Relaxed structures: TiNiGe2

Films of TiNiGe2 with (100) faces were cut to different thicknesses. Each has the bulk's composition, and bare surfaces. Indices refer to the conventional cell of the ordered crystal (Pmn21). The in-plane lattice was held at the bulk's, and all atoms relaxed.

The (100) surface of TiNiGe2 (Pmn21), 9.7 Å film, relaxed in PBEsol:
20
Lattice="5.7689 0 0 0 5.1305 0 0 0 20.7354" pbc="T T F"
Ge 0.733 4.599 6.291
Ge 4.202 3.181 6.362
Ni 0.574 2.012 6.681
Ti 3.533 0.582 6.778
Ti 2.306 3.273 8.296
Ge 1.638 0.724 8.418
Ge 4.924 1.815 8.529
Ni 5.168 4.347 8.467
Ti 3.381 0.8 10.368
Ni 0.717 1.772 10.368
Ge 3.925 3.449 10.368
Ge 0.88 4.218 10.368
Ge 4.924 1.815 12.206
Ge 1.638 0.724 12.318
Ni 5.168 4.347 12.269
Ti 2.306 3.273 12.439
Ti 3.533 0.582 13.958
Ni 0.574 2.012 14.055
Ge 4.202 3.181 14.373
Ge 0.733 4.599 14.445
